Computed properties of Mg2RbAgF6 (P4/mmm)

Mg2RbAgF6 was modelled from MgAgF3 (Pm-3m) by making a 1 + 1 superlattice of Ag and Rb (001) planes (on the ordered crystal's own axes).

Method
VASP relaxed the cell in PBE, with PBE PAW potentials (F, Mg, Rb_sv, Ag), a 520 eV cutoff, Gaussian smearing of 0.02 eV. That geometry also served for the hybrid HSE06@PBE (GPAW). A copy was also relaxed with the machine-learned potential PET-MAD-S 1.6+D3(BJ).

Computing times, on virtual CPUs of a shared server
Method | k-points | One run
PBE (VASP) | 6×6×3 | not given
r2SCAN (Quantum ESPRESSO) | 6×6×3 | 2.9 min on 4 CPUs
HSE06@PBE (GPAW) | 3×3×2 | not given
PET-MAD-S 1.6+D3(BJ) | n/a | under 1 s on 1 CPU
One run is the wall time to compute the 10-atom cell from scratch, at fixed geometry with those k-points, plus any analysis of its bands, orbitals and charges, which differs between methods.

The HSE06@PBE k-mesh misses a band edge, which was reached by a step of 0.11 eV along the PBE bands.

Properties
Property | Method and value
Band gap (eV) | PBE gives 3.13, HSE06@PBE gives 5.16
Formation energy (eV/atom) | PBE gives −2.872, PET-MAD-S 1.6+D3(BJ) gives −3.195
Volume per atom (Å³) | PBE gives 13.29, PET-MAD-S 1.6+D3(BJ) gives 12.45
Bulk modulus (GPa) | PBE gives 72, PET-MAD-S 1.6+D3(BJ) gives 87
Harmonic-mean electron mass (m_e) | PBE gives 0.632
Long-wavelength refractive index | PBE gives 1.55

In PBE the gap is indirect; the valence edge is mainly Ag d; the conduction edge is mainly Ag s.

Stability
At 0 K, PBE finds no imaginary vibration at the zone centre, though PET-MAD-S 1.6+D3(BJ) finds a vibration that is very soft or unstable.

Structure
The crystal is tetragonal, P4/mmm (No. 123), with a = 4.051 Å, c = 8.098 Å. Its sites are F 4i (0, 1/2, 0.259), 1a (0, 0, 0), 1b (0, 0, 1/2); Mg 2g (0, 0, 0.257); Rb 1c (1/2, 1/2, 0); Ag 1d (1/2, 1/2, 1/2).